Relaxed structures: Ga2Al2NP3

In Ga2Al2NP3, every P atom was replaced by As or Sb. Each began in the structure of Ga2Al2NP3, and the atoms and the lattice relaxed within its symmetry.

Ga2Al2NP3 (Cm), relaxed in r2SCAN:
{"group": "Cm", "cell": {"a": 12.205, "b": 3.662, "c": 6.369, "beta": 100.48}, "sites": [["Al", "2a", 0.2363, 0, 0.7064], ["Al", "2a", 0.2429, 0.5, 0.2912], ["Ga", "2a", 0.0249, 0.5, 0.5075], ["Ga", "2a", 0.4933, 0.5, 0.9994], ["N", "2a", 0.1917, 0.5, 0.5623], ["P", "2a", 0.188, 0, 0.0619], ["P", "2a", 0.4319, 0, 0.7951], ["P", "2a", 0.441, 0.5, 0.3262]]}

Ga2Al2NP3 (Cm), relaxed in HSE12s:
{"group": "Cm", "cell": {"a": 12.196, "b": 3.656, "c": 6.36, "beta": 100.49}, "sites": [["Al", "2a", 0.2363, 0, 0.7058], ["Al", "2a", 0.2429, 0.5, 0.2922], ["Ga", "2a", 0.0257, 0.5, 0.5076], ["Ga", "2a", 0.493, 0.5, 0.9994], ["N", "2a", 0.1915, 0.5, 0.562], ["P", "2a", 0.1881, 0, 0.0622], ["P", "2a", 0.4316, 0, 0.7941], ["P", "2a", 0.4408, 0.5, 0.3267]]}

Ga2Al2NAs3 (Cm), relaxed in r2SCAN:
{"group": "Cm", "cell": {"a": 12.553, "b": 3.775, "c": 6.558, "beta": 100.67}, "sites": [["Al", "2a", 0.2587, 0, 0.7017], ["Al", "2a", 0.2656, 0.5, 0.3005], ["As", "2a", 0.0588, 0, 0.6711], ["As", "2a", 0.0687, 0.5, 0.2083], ["As", "2a", 0.3116, 0.5, 0.9377], ["Ga", "2a", 0.008, 0, 0.0003], ["Ga", "2a", 0.4704, 0, 0.4916], ["N", "2a", 0.3083, 0, 0.4387]]}

Ga2Al2NAs3 (Cm), relaxed in PBEsol:
{"group": "Cm", "cell": {"a": 12.54, "b": 3.769, "c": 6.551, "beta": 100.85}, "sites": [["Al", "2a", 0.2589, 0, 0.7003], ["Al", "2a", 0.2665, 0.5, 0.303], ["As", "2a", 0.059, 0, 0.6707], ["As", "2a", 0.069, 0.5, 0.2099], ["As", "2a", 0.311, 0.5, 0.9382], ["Ga", "2a", 0.008, 0, 0.0002], ["Ga", "2a", 0.4696, 0, 0.491], ["N", "2a", 0.308, 0, 0.4368]]}

Ga2Al2NAs3 (Cm), relaxed in HSE12s:
{"group": "Cm", "cell": {"a": 12.548, "b": 3.771, "c": 6.551, "beta": 100.7}, "sites": [["Al", "2a", 0.2344, 0, 0.6988], ["Al", "2a", 0.2414, 0.5, 0.2997], ["As", "2a", 0.1884, 0, 0.0627], ["As", "2a", 0.4311, 0, 0.7904], ["As", "2a", 0.441, 0.5, 0.3294], ["Ga", "2a", 0.0305, 0.5, 0.5083], ["Ga", "2a", 0.4916, 0.5, 0.9995], ["N", "2a", 0.1915, 0.5, 0.5611]]}

Ga2Al2NAs3 (Cm), relaxed in HSE06:
{"group": "Cm", "cell": {"a": 12.569, "b": 3.778, "c": 6.561, "beta": 100.71}, "sites": [["Al", "2a", 0.2345, 0, 0.699], ["Al", "2a", 0.2414, 0.5, 0.2993], ["As", "2a", 0.1884, 0, 0.0626], ["As", "2a", 0.4312, 0, 0.7906], ["As", "2a", 0.441, 0.5, 0.3293], ["Ga", "2a", 0.0303, 0.5, 0.5082], ["Ga", "2a", 0.4917, 0.5, 0.9995], ["N", "2a", 0.1916, 0.5, 0.5616]]}

Ga2Al2NSb3 (Cm), unstable to distortion according to a learned potential, relaxed in r2SCAN:
{"group": "Cm", "cell": {"a": 13.353, "b": 4.017, "c": 7.043, "beta": 100.83}, "sites": [["Al", "2a", 0.2622, 0, 0.6834], ["Al", "2a", 0.2713, 0.5, 0.3216], ["Ga", "2a", 0.0101, 0, 0.9979], ["Ga", "2a", 0.4595, 0, 0.4868], ["N", "2a", 0.3086, 0, 0.4413], ["Sb", "2a", 0.0585, 0, 0.6657], ["Sb", "2a", 0.069, 0.5, 0.2151], ["Sb", "2a", 0.3109, 0.5, 0.9382]]}

Ga2Al2NSb3 (Cm), unstable to distortion according to a learned potential, relaxed in PBEsol:
{"group": "Cm", "cell": {"a": 13.326, "b": 3.991, "c": 7.004, "beta": 101.01}, "sites": [["Al", "2a", 0.2627, 0, 0.6822], ["Al", "2a", 0.2737, 0.5, 0.3278], ["Ga", "2a", 0.0086, 0, 0.9967], ["Ga", "2a", 0.4585, 0, 0.4843], ["N", "2a", 0.3079, 0, 0.4383], ["Sb", "2a", 0.0592, 0, 0.6643], ["Sb", "2a", 0.0704, 0.5, 0.2165], ["Sb", "2a", 0.309, 0.5, 0.9399]]}

Ga2Al2NSb3 (Cm), unstable to distortion according to a learned potential, relaxed in HSE12s:
{"group": "Cm", "cell": {"a": 13.329, "b": 4.01, "c": 7.021, "beta": 100.96}, "sites": [["Al", "2a", 0.262, 0, 0.6823], ["Al", "2a", 0.271, 0.5, 0.3212], ["Ga", "2a", 0.011, 0, 0.9984], ["Ga", "2a", 0.4587, 0, 0.4873], ["N", "2a", 0.3086, 0, 0.4413], ["Sb", "2a", 0.0586, 0, 0.6653], ["Sb", "2a", 0.069, 0.5, 0.2169], ["Sb", "2a", 0.3111, 0.5, 0.9373]]}

Ga2Al2NSb3 (Cm), unstable to distortion according to a learned potential, relaxed in HSE06:
{"group": "Cm", "cell": {"a": 13.345, "b": 4.019, "c": 7.024, "beta": 101.02}, "sites": [["Al", "2a", 0.2621, 0, 0.6828], ["Al", "2a", 0.2709, 0.5, 0.3208], ["Ga", "2a", 0.011, 0, 0.9987], ["Ga", "2a", 0.459, 0, 0.4877], ["N", "2a", 0.3084, 0, 0.4405], ["Sb", "2a", 0.0586, 0, 0.6655], ["Sb", "2a", 0.069, 0.5, 0.2169], ["Sb", "2a", 0.3112, 0.5, 0.9372]]}

Ga2Al2NAs3 (Cm), held on the lattice of Ga2Al2NP3, relaxed in r2SCAN:
{"group": "Cm", "cell": {"a": 12.205, "b": 3.662, "c": 6.368, "beta": 100.49}, "sites": [["Al", "2a", 0.2327, 0, 0.6972], ["Al", "2a", 0.2417, 0.5, 0.2981], ["As", "2a", 0.1899, 0, 0.06], ["As", "2a", 0.4295, 0, 0.7906], ["As", "2a", 0.4406, 0.5, 0.3292], ["Ga", "2a", 0.0302, 0.5, 0.5103], ["Ga", "2a", 0.4925, 0.5, 0.9994], ["N", "2a", 0.1929, 0.5, 0.5651]]}

Ga2Al2NAs3 (Cm), held on the lattice of Ga2Al2NP3, relaxed in PBEsol:
{"group": "Cm", "cell": {"a": 12.183, "b": 3.657, "c": 6.357, "beta": 100.61}, "sites": [["Al", "2a", 0.2316, 0, 0.6945], ["Al", "2a", 0.2413, 0.5, 0.2994], ["As", "2a", 0.1908, 0, 0.0593], ["As", "2a", 0.429, 0, 0.7892], ["As", "2a", 0.4403, 0.5, 0.3297], ["Ga", "2a", 0.031, 0.5, 0.5112], ["Ga", "2a", 0.4927, 0.5, 0.9997], ["N", "2a", 0.1934, 0.5, 0.5671]]}

Ga2Al2NAs3 (Cm), held on the lattice of Ga2Al2NP3, relaxed in HSE12s:
{"group": "Cm", "cell": {"a": 12.196, "b": 3.656, "c": 6.36, "beta": 100.49}, "sites": [["Al", "2a", 0.2326, 0, 0.6965], ["Al", "2a", 0.2418, 0.5, 0.2995], ["As", "2a", 0.19, 0, 0.0604], ["As", "2a", 0.4292, 0, 0.7892], ["As", "2a", 0.4404, 0.5, 0.3297], ["Ga", "2a", 0.0311, 0.5, 0.5102], ["Ga", "2a", 0.4921, 0.5, 0.9993], ["N", "2a", 0.1928, 0.5, 0.5651]]}

Ga2Al2NAs3 (Cm), held on the lattice of Ga2Al2NP3, relaxed in HSE06:
{"group": "Cm", "cell": {"a": 12.215, "b": 3.663, "c": 6.369, "beta": 100.5}, "sites": [["Al", "2a", 0.2326, 0, 0.6968], ["Al", "2a", 0.2417, 0.5, 0.2991], ["As", "2a", 0.19, 0, 0.0603], ["As", "2a", 0.4293, 0, 0.7893], ["As", "2a", 0.4404, 0.5, 0.3296], ["Ga", "2a", 0.0309, 0.5, 0.5101], ["Ga", "2a", 0.4922, 0.5, 0.9992], ["N", "2a", 0.193, 0.5, 0.5656]]}
